Computed properties of Y3HfN4 (Cmmm)

This crystal was built from Y3ZrN4 (Cmmm) by replacing Zr by Hf.

The geometry is from r2SCAN (our DFT code, 500 eV cutoff) under symmetry constraints. Values from PBEsol (our DFT code) follow a separate relaxation.

Computing times, on virtual CPUs of a shared AMD EPYC server
Method | k-points | One run
r2SCAN (our DFT code) | 7×7×11 | 53 s on 1 CPU
PBEsol (our DFT code) | 7×7×11 | 35 s on 1 CPU
r2SCAN+rVV10 (VASP) | 7×7×11 | not given
r2SCAN-L (VASP) | 7×7×11 | not given
HSE06 (our DFT code) | 6×6×9 | 57 s on 4 CPUs
One run is the wall time to compute the 8-atom cell from scratch, at fixed geometry with those k-points, plus any analysis of its bands, orbitals and charges, which differs between methods.

The resistivity is only the part that phonons cause in a perfect, ordered crystal, by the Boltzmann equation with harmonic phonons and no thermal expansion. In tests, half of 74 compounds measured 1.1 to 2 times r2SCAN's value, or 1.2 to 2.1 times PBEsol's, in part from their defects. A quarter measured more, carbides often several times as much, and a few about a third less than was computed. Spin-orbit coupling is left out, and can matter with Hf: in tests with Ta, W, Re, Ir and Pt, leaving it out put the resistivity 4 to 36% low. The mean over directions is the inverse of the mean conductivity, and is near a polycrystal's value.

data_Y3HfN4
_symmetry_space_group_name_H-M 'Cmmm'
_symmetry_Int_Tables_number 65
_cell_length_a 6.789
_cell_length_b 9.565
_cell_length_c 3.373
_cell_angle_alpha 90
_cell_angle_beta 90
_cell_angle_gamma 90
loop_
_atom_site_label
_atom_site_fract_x
_atom_site_fract_y
_atom_site_fract_z
N1 0.2672 0 0.5
N2 0 0.2607 0
Y1 0 0 0
Y2 0.25 0.25 0.5
Hf1 0 0.5 0

At 0 K, r2SCAN finds no imaginary vibration in a supercell of 128 atoms.

Property | Method and value
Formation energy (eV/atom) | r2SCAN gives −1.984, PBEsol gives −1.894
Volume per atom (Å³) | r2SCAN gives 13.69, PBEsol gives 13.39
Resistivity from phonons at 300 K (mean over directions), in μΩ cm | r2SCAN gives 15.4, PBEsol gives 14.3
Bulk modulus (GPa) | PBEsol gives 199

It has no band gap in r2SCAN, and the states at the Fermi level are mainly Y d and Hf d. It has none in HSE06 either.